Crystal record: K2CaTiS4 (P2/m)

K2CaTiS4 was built from K2MgZrS4 (P2/m) by replacing Mg by Ca, then replacing Zr by Ti.

Method
Our DFT code relaxed the cell in HSE06, with our DFT code's soft PAW datasets, plane waves to 420 eV, Gaussian smearing of 0.02 eV. That geometry also served for G0W0@HSE06 (VASP). A copy was also relaxed with r2SCAN (our DFT code).

Computing times, on virtual CPUs of a shared AMD EPYC server
Method | k-points | One run
HSE06 (our DFT code) | 4×7×4 | 48 s on 2 CPUs
r2SCAN (our DFT code) | 4×7×4 | 38 s on 1 CPU
r2SCAN+D3(BJ)-ATM (our DFT code) | 4×7×4 | 51 s on 1 CPU
G0W0@HSE06 (VASP) | 2×4×2 | not given
One run is the wall time to compute the 8-atom cell from scratch, at fixed geometry with those k-points, plus any analysis of its bands, orbitals and charges, which differs between methods.

A machine-learned potential finds that this structure, once disturbed, distorts and gains at least 21 meV per atom. The G0W0@HSE06 gap is rough, as its basis and k-mesh aren't fully converged. The formation energy's elemental references include the S8 molecule.

Properties
Property | HSE06 | G0W0@HSE06 | r2SCAN
Band gap (eV) | 1.38 | 2.06 | 0.69
Formation energy (eV/atom) | −1.612 | n/a | −1.735
Volume per atom (Å³) | 23.59 | n/a | 23.59
Harmonic-mean electron mass (m_e) | n/a | n/a | 0.816
Harmonic-mean hole mass (m_e) | n/a | n/a | 0.53

In HSE06 the gap is direct. QSGW in the program VASP has no result, as its cycles of GW didn't settle.

Stability
At 0 K, HSE06 finds it unstable, with imaginary vibration at the zone centre (down to 127i cm⁻¹).

Structure
Monoclinic, P2/m (No. 10), with a = 6.813 Å, b = 3.829 Å, c = 7.549 Å, β = 106.6°
Ca 1f (0, 1/2, 1/2)
S 2m (0.272, 0, 0.693), 2n (0.298, 1/2, 0.312)
K 1a (0, 0, 0), 1e (1/2, 1/2, 0)
Ti 1g (1/2, 0, 1/2)